Crystal record: Cu3AgCd2I8 (C2)

Cu3AgCd2I8 was derived from Ag2CdI4 (I-42m) by replacing 75% of the Ag by Cu in an ordered pattern.

Method
HSE06: hybrid DFT (VASP), gave the structure
r2SCAN: meta-GGA DFT (VASP), relaxed for itself
PET-OMat-S: machine-learned potential, relaxed for itself

Computing times, on virtual CPUs of a shared Intel Xeon server
Method | k-points | One run
HSE06 (VASP) | 2×2×2 | 6.4 min on 12 CPUs
r2SCAN (VASP) | 4×4×3 | 3.7 min on 12 CPUs
r2SCANh (VASP) | 2×2×2 | 6.4 min on 6 CPUs
PET-OMat-S | n/a | under 1 s on 1 CPU
One run is the wall time to compute the 14-atom cell from scratch, at fixed geometry with those k-points, plus any analysis of its bands, orbitals and charges, which differs between methods. Semilocal runs correct the energies, forces and stresses of HSE06 (VASP) for a coarse k-mesh, and a single run's time leaves them out.

Spin-orbit coupling is left out of the properties listed below, though the crystal holds I. The formation energy's elemental references include the I2 molecule. The HSE06 k-mesh is coarse, which can put its gap about 0.05 eV off.

Structure
The crystal is monoclinic (C2). Its primitive cell in POSCAR format:
Cu3AgCd2I8
1.0
3.1424 3.1416 -6.3107
3.1424 3.1416 6.3107
6.2937 -6.2921 0
Cu Ag Cd I
3 1 2 8
Direct
0.9983 0.5017 0.25
0.5012 0.9988 0.75
0.9997 0.5003 0.75
0.5014 0.9986 0.25
0.9996 0.9997 0.9951
0.5003 0.5004 0.5049
0.6345 0.3899 0.2401
0.1368 0.8668 0.742
0.1195 0.3888 0.0007
0.6417 0.8876 0.5142
0.6332 0.3632 0.758
0.1101 0.8655 0.2599
0.6124 0.8583 0.9858
0.1112 0.3805 0.4993

Properties
Method | Band gap (eV) | Formation energy (eV/atom) | Volume per atom (Å³) | Bulk modulus (GPa)
HSE06 | 2.68 | −0.603 | 35.65 | n/a
r2SCAN | 1.72 | −0.572 | 34.45 | n/a
PET-OMat-S | n/a | −0.475 | 35.62 | 15

In HSE06 the gap is direct in this ordered cell; the valence edge is mainly I p and Cu d; the conduction edge is mainly I s, Cd s and I p. Local-orbital PBEsol in the program GPAW disagrees on the band gap, giving 1.01 eV.

Stability
At 0 K, PET-OMat-S finds no imaginary vibration at the zone centre.